Tetragonal WCrPd4 from first principles

This crystal was derived from WMoPd4 (P4/mmm) by replacing Mo by Cr.

Method
r2SCAN: meta-GGA DFT (VASP), gave the structure
PBEsol: plane-wave DFT (VASP), relaxed for itself
PET-OMat-S: machine-learned potential, relaxed for itself

Computing times, on virtual CPUs of a shared AMD EPYC server
Method | k-points | One run
r2SCAN (VASP) | 14×14×3 | 6.1 min on 1 CPU
PBEsol (VASP) | 14×14×3 | 2.1 min on 1 CPU
SCAN (VASP) | 14×14×3 | 8.3 min on 1 CPU
PET-OMat-S | n/a | under 1 s on 1 CPU
One run is the wall time to compute the 6-atom cell from scratch, at fixed geometry with those k-points, plus any analysis of its bands, orbitals and charges, which differs between methods.

The properties listed below are for a state without spin. A further run found that under PBEsol a magnetic state lies lower, so the missing moment comes from the set-up and isn't that functional's prediction. Bulk WCrPd4 was computed without spin, since parallel spins gain little or nothing in it. At its relaxed geometry under PBEsol, an antiparallel start keeps its moments and ends about 280 meV per magnetic atom lower, so the moment, gap and stability given are not the ground state's. The density of states is a broadened average over interpolated bands, and can be 20% or more from the value at the Fermi level itself.

Structure
Tetragonal, P4/mmm (No. 123), with a = 2.723 Å, c = 11.672 Å
Cr 1d (1/2, 1/2, 1/2)
Pd 2g (0, 0, 0.3495), 2h (1/2, 1/2, 0.1679)
W 1a (0, 0, 0)

Properties
Method | Formation energy (eV/atom) | Volume per atom (Å³) | Bulk modulus (GPa) | Density of states at E_F (states/eV per atom)
r2SCAN | 0.074 | 14.42 | n/a | 0.92
PBEsol | −0.030 | 14.10 | n/a | 0.94
PET-OMat-S | −0.026 | 14.80 | 157 | n/a

It has no band gap in r2SCAN, and the states at the Fermi level are mainly Pd d and Cr d.

Stability
At 0 K, PET-OMat-S finds no imaginary vibration in a supercell of 24 atoms. In r2SCAN it is unstable against its elements, as long as it has no moment.